Computed properties of Y6CoNiTe2 (Pm)

Y6CoNiTe2 was modelled from Y3CoTe (P21/m) by replacing 50% of the Co by Ni in an ordered pattern.

We optimised the atoms and lattice with plane-wave r2SCAN, keeping the symmetry. For comparison we relaxed it with the hybrid HSE06, PBEsol and the machine-learned potential MACE-MPA-0.

Computing times, on virtual CPUs of a shared Intel Xeon server
Method | k-points | One run
r2SCAN | 4×8×4 | 2.9 min on 4 CPUs
PBEsol | 4×8×4 | 2.7 min on 2 CPUs
r2SCAN (second run) | 4×8×4 | 3.5 min on 2 CPUs
HSE06 | 4×8×4 | 4.4 min on 16 CPUs
HSE12s | 4×8×4 | 4.3 min on 16 CPUs
MACE-MPA-0 | n/a | under 1 s on 1 CPU
PBEsol+DMFT (w2dynamics) | 10×4×4 | not given
One run is the wall time to compute the 10-atom cell from scratch, at fixed geometry with those k-points, plus any analysis of its bands, orbitals and charges, which differs between methods. DMFT's k-points and times are for primitive cells, which can have fewer atoms, and one run covers its bands and all the iterations of its loop.

The properties listed below are for a state with no moment on Co or Ni. HSE06 tends to make a metal's bands too wide and its moments too large, so a GGA is often nearer to measurement. The density of states is a broadened average over interpolated bands, and can be 20% or more from the value at the Fermi level itself.

The crystal is monoclinic, Pm (No. 6), with a = 8.087 Å, b = 3.935 Å, c = 8.501 Å, β = 105.8°. Its sites are Ni 1b (0.060, 1/2, 0.581); Co 1a (0.944, 0, 0.424); Y 1b (0.062, 1/2, 0.248), 1a (0.933, 0, 0.749), 1b (0.307, 1/2, 0.938), 1a (0.693, 0, 0.063), 1b (0.691, 1/2, 0.403), 1a (0.312, 0, 0.595); Te 1b (0.616, 1/2, 0.757), 1a (0.383, 0, 0.243).

Property | Method and value
Formation energy (eV/atom) | r2SCAN gives −0.735, HSE06 gives −0.699, PBEsol gives −0.716, MACE-MPA-0 gives −0.690
Volume per atom (Å³) | r2SCAN gives 26.03, HSE06 gives 25.97, PBEsol gives 24.87, MACE-MPA-0 gives 26.17
Bulk modulus (GPa) | MACE-MPA-0 gives 53
Density of states within 0.4 eV of E_F (states/eV per atom) | r2SCAN gives 0.82, HSE06 gives 0.65, PBEsol gives 0.88

It has no band gap in r2SCAN. It has none in HSE06 or HSE12s either. Dynamical mean-field theory (PBEsol+DMFT in w2dynamics; U = 7.3 eV and J = 0.88 eV on Co d; U = 8.5 eV and J = 0.93 eV on Ni d; a static U of 2 eV on Te p) describes the paramagnet at 600 K. Such results depend on U and J, and some true Mott insulators stay metals. The paramagnet is a Fermi liquid. It has a mass enhancement of 1.1 and no large unscreened d moment.

At 0 K, MACE-MPA-0 finds no imaginary vibration in a supercell of 20 atoms.